Computed properties of CdZn3SeTe3 (Amm2)

This crystal was derived from HgZn3SeTe3 (Amm2; itself made from ZnTe by substitution) by replacing Hg by Cd.

r2SCAN: meta-GGA DFT (VASP), gave the structure
HSE06: hybrid DFT (VASP), at the r2SCAN geometry
PBEsol: plane-wave DFT (VASP), relaxed for itself
PET-OMat-S: machine-learned potential, relaxed for itself

Computing times, on virtual CPUs of a shared Intel Xeon server
Method | k-points | One run
r2SCAN (VASP) | 8×5×5 | not given
r2SCAN (GPAW) | 8×5×5 | 3.4 min on 8 CPUs
PBEsol (VASP) | 8×5×5 | not given
HSE06 (VASP) | 5×3×3 | not given
PET-OMat-S | n/a | under 1 s on 1 CPU
One run is the wall time to compute the 8-atom cell from scratch, at fixed geometry with those k-points, plus any analysis of its bands, orbitals and charges, which differs between methods.

Spin-orbit coupling is left out of the properties listed below, though the crystal holds Te.

The crystal is orthorhombic (Amm2). Its primitive cell in fractional coordinates:
a, b, c = 4.32, 7.508, 7.508 Å; α, β, γ = 70.52°, 90°, 90°
Zn 0 0.7324 0.2583
Zn 0.5 0.2585 0.2585
Zn 0 0.2583 0.7324
Se 0 0.3748 0.3748
Te 0.5 0.88 0.3598
Te 0 0.8874 0.8874
Te 0.5 0.3598 0.88
Cd 0.5 0.7488 0.7488

Cd has 4 Te at 2.75 Å.

Property | Method and value
Band gap (eV) | r2SCAN gives 0.72, HSE06 gives 1.18, PBEsol gives 0.23
Formation energy (eV/atom) | r2SCAN gives −0.575, PBEsol gives −0.407, PET-OMat-S gives −0.481
Volume per atom (Å³) | r2SCAN gives 28.69, PBEsol gives 28.05, PET-OMat-S gives 29.73
Bulk modulus (GPa) | PET-OMat-S gives 41
Harmonic-mean electron mass (m_e) | r2SCAN gives 0.113
Harmonic-mean hole mass (m_e) | r2SCAN gives 0.23

In r2SCAN the gap is direct; the valence edge is mainly Te p; the conduction edge is mainly Zn s. The force field Stillinger-Weber disagrees on the bulk modulus, giving 64 GPa. TM in the program VASP has no result, as its relaxation didn't settle in 14 steps.

At 0 K, PBEsol finds no imaginary vibration at the zone centre.